Relaxed structures: In5AlP3As3

In In5AlP3As3, one P atom in 6 (site 3 of 3) was replaced by N, Si or Sb. All runs used one cell of 24 atoms, in which the atoms and the lattice relaxed.

In5AlP3As3 (P1), relaxed in r2SCAN (VASP):
24
Lattice="0.0041 4.1858 6.8666 -0.0036 4.1858 -6.8666 -10.8774 -2.0936 -0.0061" pbc="T T T"
As -2.406 4.186 -6.032
In -6.117 2.093 -3.479
Al -9.718 4.184 -3.466
In -2.291 4.186 -3.406
As -8.631 2.091 -2.628
P -1.047 2.093 -2.603
As -4.807 4.186 -2.602
P -1.047 6.278 -2.603
In -4.898 0 0.018
In -8.514 2.092 0.041
In -1.103 2.093 -0.035
In -4.897 4.185 0.018
In -8.513 6.278 0.041
In -1.102 6.279 -0.035
P -6.095 2.093 0.835
As -2.402 4.186 0.835
P -6.095 6.278 0.835
P -9.648 0 1.005
P -9.648 4.185 1.005
In -6.114 2.093 3.387
Al -9.714 4.184 3.4
In -2.287 4.186 3.461
As -8.628 2.091 4.239
As -4.803 4.186 4.265

In5AlP3As3 (P1), relaxed in PBEsol (VASP):
24
Lattice="0.0036 4.1742 6.8425 -0.0027 4.174 -6.8424 -10.8377 -2.0882 -0.005" pbc="T T T"
As -2.397 4.175 -6.009
In -6.094 2.087 -3.467
Al -9.681 4.172 -3.455
In -2.28 4.174 -3.39
As -8.596 2.084 -2.616
P -1.048 2.086 -2.591
As -4.788 4.174 -2.593
P -1.048 6.261 -2.591
In -4.883 -0.001 0.02
In -8.483 2.087 0.041
In -1.098 2.088 -0.035
In -4.883 4.173 0.02
In -8.482 6.261 0.041
In -1.097 6.262 -0.035
P -6.074 2.087 0.832
As -2.394 4.175 0.833
P -6.073 6.261 0.833
P -9.611 0 0.994
P -9.61 4.174 0.994
In -6.09 2.087 3.375
Al -9.678 4.172 3.387
In -2.277 4.174 3.453
As -8.593 2.085 4.227
As -4.785 4.174 4.25

N substituting for P (site 3 of 3) in In5AlP3As3 (P1), 1 in 6, relaxed in r2SCAN (VASP):
24
Lattice="0.0175 4.1388 6.7672 -0.02 4.1399 -6.7679 -10.6982 -2.0665 -0.0296" pbc="T T T"
As -2.33 4.162 -5.97
Al -9.573 4.15 -3.469
In -6.095 2.035 -3.41
In -2.106 3.94 -3.33
As -8.607 2.048 -2.575
N -0.99 2.067 -2.607
As -4.677 4.084 -2.594
P -1.057 6.215 -2.62
In -1.066 2.067 -0.324
In -1.077 6.215 -0.104
In -4.807 -0.001 0.046
In -4.789 4.14 0.015
In -8.408 6.167 0.041
In -8.406 2.115 0.072
P -5.997 2.082 0.833
As -2.301 4.12 0.785
P -6.007 6.196 0.819
P -9.526 -0.003 0.906
P -9.564 4.146 1.091
In -5.949 2.101 3.364
In -2.074 4.341 3.428
Al -9.879 4.14 3.483
As -8.521 2.102 4.164
As -4.613 4.196 4.208

N substituting for P (site 3 of 3) in In5AlP3As3 (P1), 1 in 6, relaxed in PBEsol (VASP):
24
Lattice="0.0154 4.1222 6.7503 -0.0161 4.1225 -6.7505 -10.6749 -2.0603 -0.025" pbc="T T T"
As -2.317 4.148 -5.947
Al -9.555 4.132 -3.463
In -6.088 2.024 -3.4
In -2.095 3.915 -3.311
As -8.588 2.036 -2.563
N -1 2.057 -2.593
As -4.663 4.063 -2.586
P -1.062 6.189 -2.614
In -1.063 2.057 -0.333
In -1.066 6.191 -0.108
In -4.772 4.121 0.017
In -8.386 6.137 0.039
In -4.791 -0.002 0.053
In -8.384 2.104 0.073
P -5.984 2.074 0.836
As -2.291 4.101 0.788
P -5.994 6.168 0.82
P -9.509 -0.006 0.896
P -9.539 4.127 1.093
In -5.938 2.093 3.36
In -2.065 4.33 3.426
Al -9.866 4.119 3.481
As -8.499 2.095 4.155
As -4.599 4.181 4.203

Si substituting for P (site 3 of 3) in In5AlP3As3 (P1), 1 in 6, relaxed in r2SCAN (VASP):
24
Lattice="0.0017 4.1545 6.9117 0.0005 4.1554 -6.9123 -10.9688 -2.0803 -0.0008" pbc="T T T"
As -2.446 4.174 -6.047
In -6.154 2.089 -3.498
Al -9.801 4.152 -3.462
In -2.335 4.128 -3.422
As -8.663 2.077 -2.645
Si -1.004 2.073 -2.607
As -4.841 4.174 -2.607
P -1.064 6.231 -2.608
In -1.085 2.079 -0.052
In -4.932 -0.006 0.01
In -8.585 2.056 0.03
In -4.935 4.158 0.02
In -1.125 6.231 -0.026
In -8.58 6.251 0.038
P -6.157 2.073 0.835
As -2.447 4.136 0.869
P -6.154 6.234 0.851
P -9.723 4.153 0.968
P -9.738 -0.001 1.055
In -6.193 2.061 3.39
Al -9.74 4.156 3.369
In -2.348 4.18 3.496
As -8.682 2.074 4.274
As -4.865 4.131 4.294

Si substituting for P (site 3 of 3) in In5AlP3As3 (P1), 1 in 6, relaxed in PBEsol (VASP):
24
Lattice="-0.0001 4.1585 6.8846 0.001 4.159 -6.8849 -10.8828 -2.0806 0.0009" pbc="T T T"
As -2.418 4.181 -6.019
In -6.1 2.09 -3.483
In -2.299 4.134 -3.4
Al -9.729 4.156 -3.443
As -8.599 2.077 -2.63
Si -1.016 2.074 -2.599
As -4.806 4.178 -2.597
P -1.074 6.238 -2.597
In -1.081 2.082 -0.055
In -4.895 -0.004 0.013
In -8.52 2.057 0.032
In -4.898 4.163 0.024
In -1.127 6.238 -0.03
In -8.515 6.261 0.042
P -6.103 2.076 0.833
P -6.101 6.241 0.85
As -2.42 4.138 0.87
P -9.659 0.001 1.047
P -9.644 4.158 0.952
Al -9.666 4.163 3.348
In -6.144 2.063 3.378
In -2.316 4.179 3.492
As -8.622 2.082 4.263
As -4.831 4.135 4.275

Sb substituting for P (site 3 of 3) in In5AlP3As3 (P1), 1 in 6, relaxed in r2SCAN (VASP):
24
Lattice="-0.0055 4.2215 6.9298 0.0053 4.222 -6.9301 -10.9882 -2.1106 0.0087" pbc="T T T"
As -2.454 4.213 -6.071
In -6.137 2.133 -3.525
Al -9.808 4.218 -3.464
In -2.41 4.336 -3.449
As -8.654 2.121 -2.664
Sb -1.041 2.112 -2.599
As -4.892 4.251 -2.607
P -1.054 6.332 -2.606
In -4.953 0.003 0.003
In -8.582 2.086 0.02
In -4.961 4.219 0.023
In -1.121 6.331 -0.005
In -8.58 6.357 0.035
In -1.114 2.115 0.16
P -6.157 2.104 0.839
P -6.148 6.339 0.842
P -9.704 4.22 0.945
As -2.463 4.233 0.869
P -9.712 0.002 1.072
Al -9.626 4.226 3.338
In -6.218 2.086 3.405
In -2.43 4.109 3.491
As -8.705 2.101 4.281
As -4.934 4.191 4.302

Sb substituting for P (site 3 of 3) in In5AlP3As3 (P1), 1 in 6, relaxed in PBEsol (VASP):
24
Lattice="-0.0054 4.2092 6.9038 0.0055 4.2098 -6.9042 -10.9434 -2.1049 0.0088" pbc="T T T"
As -2.443 4.201 -6.047
In -6.111 2.128 -3.513
Al -9.77 4.205 -3.45
In -2.398 4.323 -3.432
As -8.616 2.114 -2.653
Sb -1.036 2.106 -2.587
As -4.872 4.239 -2.595
P -1.057 6.314 -2.592
In -4.936 0.003 0.004
In -8.546 2.077 0.018
In -4.944 4.205 0.026
In -8.543 6.34 0.035
In -1.116 6.313 -0.006
In -1.105 2.109 0.163
P -6.132 2.097 0.837
P -6.122 6.321 0.838
P -9.662 4.207 0.926
As -2.452 4.222 0.868
P -9.666 0.002 1.063
Al -9.582 4.214 3.315
In -6.197 2.077 3.392
In -2.421 4.097 3.484
As -8.672 2.095 4.269
As -4.917 4.178 4.285
